Relaxed structures: AgGaSe2

The amount of Te in AgGaSe2 was varied, by putting it in place of one Ga atom in cells of 40 and 16 atoms. In each cell the atoms and the lattice relaxed.

Te substituting for Ga in AgGaSe2 (I-42d), 10% Te, spin-polarized, relaxed in HSE06:
40
Lattice="-3 -9.017 -5.6294 3.0808 9.0176 -5.6745 9.0112 -2.9823 5.5893" pbc="T T T"
Ag 0.109 -2.801 -8.661
Te 3.33 0.503 -8.156
Se 1.517 -4.62 -7.261
Se 4.598 -1.378 -6.874
Se 1.32 1.449 -6.635
Ga 0.105 -5.96 -5.81
Ag 2.87 -3.096 -5.599
Ga 6.176 -0.009 -5.593
Ag 3.106 3.145 -5.484
Se 1.604 -7.434 -4.678
Se 4.868 7.532 -4.418
Se -1.247 -4.597 -4.28
Se 4.782 -4.467 -4.348
Se 1.257 -1.527 -4.183
Se 7.47 -1.546 -4.248
Se 4.8 1.475 -4.242
Ag 3.031 -5.97 -3.015
Ga 6.07 -3.02 -2.881
Ag 3.012 0.03 -2.861
Ag 9.175 -0.015 -2.884
Ga 6.088 3.042 -2.905
Ga -0.011 -3.088 -2.822
Se 7.62 1.731 -1.555
Se 4.444 -7.706 -1.456
Se 1.506 -4.421 -1.471
Se 7.523 -4.351 -1.455
Se 4.5 -1.768 -1.54
Se 1.509 1.724 -1.461
Se 10.595 4.27 -1.495
Ag 6.193 -0.148 -0.313
Ag 6.018 -6.074 -0.054
Ga 2.98 -3.05 -0.088
Ag 0.032 -0.038 -0.059
Ga 9.064 3.005 -0.09
Ga 8.845 -3.035 0.099
Se 4.317 -4.531 1.324
Se 10.291 1.573 1.426
Se 7.574 -1.509 1.487
Ga 8.974 0.025 2.78
Ag 5.9 -3.07 2.855

Te substituting for Ga in AgGaSe2 (I-42d), 10% Te, spin-polarized, relaxed in PBEsol:
40
Lattice="-2.9616 -8.8308 -5.6561 3.0194 8.7778 -5.603 8.8814 -2.8879 5.5703" pbc="T T T"
Ag 0.059 -2.582 -8.775
Te 3.367 0.735 -8.038
Se 1.402 -4.465 -7.332
Se 4.429 -1.369 -6.844
Se 1.13 1.498 -6.685
Ga 0.101 -5.868 -5.843
Ag 2.816 -3.149 -5.639
Ga 6.067 -0.071 -5.582
Ag 3.015 2.864 -5.506
Ag 3.074 8.458 -5.504
Se 1.683 -7.269 -4.702
Se 4.689 -4.389 -4.354
Se -1.225 -4.527 -4.271
Se 7.427 -1.582 -4.282
Se 1.337 -1.525 -4.212
Se 4.703 1.388 -4.18
Se 4.989 7.403 -4.223
Ag 2.957 -5.783 -3.004
Ag 8.881 0.083 -2.952
Ga 5.981 -2.949 -2.873
Ga 5.974 2.986 -2.86
Ga 0.008 -3.006 -2.825
Ag 2.879 0.085 -2.835
Se 4.402 -1.675 -1.577
Se 4.364 -7.487 -1.518
Se 7.437 1.638 -1.469
Se 10.395 4.231 -1.497
Se 1.466 -4.353 -1.431
Se 7.377 -4.337 -1.446
Se 1.416 1.579 -1.33
Ag 6.092 -0.262 -0.263
Ga 2.953 -2.975 -0.07
Ga 8.951 2.902 -0.065
Ag 5.92 -6.029 -0.048
Ga 8.708 -3.006 0.087
Se 4.349 -4.443 1.301
Se 10.265 1.528 1.433
Se 7.458 -1.507 1.526
Ga 8.885 0.029 2.798
Ag 5.708 -2.904 2.877

Te substituting for Ga in AgGaSe2 (I-42d), 10% Te, spin-polarized, relaxed in r2SCAN:
40
Lattice="-2.9917 -8.9848 -5.6157 3.0777 8.9646 -5.6301 8.9869 -2.9563 5.5508" pbc="T T T"
Ag 0.117 -2.712 -8.668
Te 3.354 0.593 -8.095
Se 4.551 -1.376 -6.827
Se 1.279 1.471 -6.573
Ga 0.117 -5.951 -5.809
Ag 2.843 -3.131 -5.587
Ga 6.162 -0.033 -5.569
Ag 3.095 3.108 -5.425
Se 1.645 -7.415 -4.701
Se 4.778 -4.449 -4.354
Se 4.927 7.517 -4.376
Se -1.227 -4.598 -4.268
Se 7.479 -1.56 -4.242
Se 1.276 -1.534 -4.168
Se 4.796 1.449 -4.208
Ag 3.015 -5.919 -3.032
Ga 6.064 -3.012 -2.878
Ag 9.149 -0.01 -2.894
Ga 6.079 3.027 -2.888
Ga -0.002 -3.083 -2.813
Ag 2.98 0.054 -2.846
Se 4.482 4.388 -1.662
Se 4.483 -1.757 -1.563
Se 4.416 -7.663 -1.476
Se 1.503 -4.418 -1.457
Se 7.603 1.706 -1.544
Se 10.559 4.251 -1.507
Se 7.498 -4.351 -1.447
Se 1.484 1.695 -1.42
Ag 6.204 -0.196 -0.339
Ag 6.001 -6.083 -0.062
Ga 2.985 -3.039 -0.094
Ga 9.052 2.979 -0.091
Ag 0.024 -0.113 -0.034
Ga 8.814 -3.025 0.1
Se 4.334 -4.517 1.303
Se 10.288 1.583 1.442
Se 7.542 -1.515 1.503
Ga 8.95 0.031 2.771
Ag 5.825 -3.021 2.872

Te substituting for Ga in AgGaSe2 (I-42d), 25% Te, spin-polarized, relaxed in HSE06:
16
Lattice="-3.0945 2.8988 5.9157 3.0945 -2.8988 5.9157 6.1759 5.7825 0" pbc="T T T"
Ag 6.179 2.887 2.981
Ga 3.085 5.786 3.026
Ag -0.003 2.895 3.155
Se 4.576 4.421 4.433
Se 1.354 1.192 4.645
Ag 2.875 -2.504 5.849
Ag 3.307 2.496 5.849
Ga 5.983 5.729 5.95
Ga 0.187 5.844 5.95
Se 1.703 4.326 7.118
Se 4.466 7.246 7.118
Se 4.975 1.308 7.529
Se 7.383 4.467 7.529
Te -0.003 2.895 8.529
Se 4.687 4.253 10.349
Se 1.734 1.7 10.56

Te substituting for Ga in AgGaSe2 (I-42d), 25% Te, spin-polarized, relaxed in PBEsol:
16
Lattice="-3.0419 2.784 5.8985 3.0419 -2.784 5.8985 6.1374 5.6242 0" pbc="T T T"
Ga 3.082 5.61 3.039
Ag 0.013 2.798 3.1
Se 4.549 4.222 4.432
Se 1.317 1.146 4.611
Ag 2.815 -2.313 5.781
Ag 3.295 2.341 5.781
Ga 0.293 5.626 5.973
Ga 5.872 5.594 5.973
Se 1.828 4.115 7.1
Se 4.336 7.105 7.1
Se 4.897 1.263 7.521
Se 7.351 4.389 7.521
Te 0.013 2.798 8.585
Ag 3.082 5.61 8.816
Se 4.657 4.214 10.331
Se 1.751 1.666 10.509

Te substituting for Ga in AgGaSe2 (I-42d), 25% Te, spin-polarized, relaxed in r2SCAN:
16
Lattice="-3.0827 2.8451 5.9032 3.0827 -2.8451 5.9032 6.2058 5.7323 0" pbc="T T T"
Ga 3.113 5.722 3.042
Ag 0.01 2.856 3.105
Se 4.585 4.338 4.438
Se 1.32 1.156 4.628
Ag 2.875 -2.371 5.816
Ag 3.311 2.392 5.816
Ga 5.961 5.675 5.952
Ga 0.265 5.769 5.952
Se 1.782 4.246 7.096
Se 4.443 7.197 7.096
Se 4.996 1.3 7.528
Se 7.395 4.453 7.528
Te 0.01 2.856 8.535
Ag 3.113 5.722 8.852
Se 4.723 4.26 10.342
Se 1.782 1.71 10.532
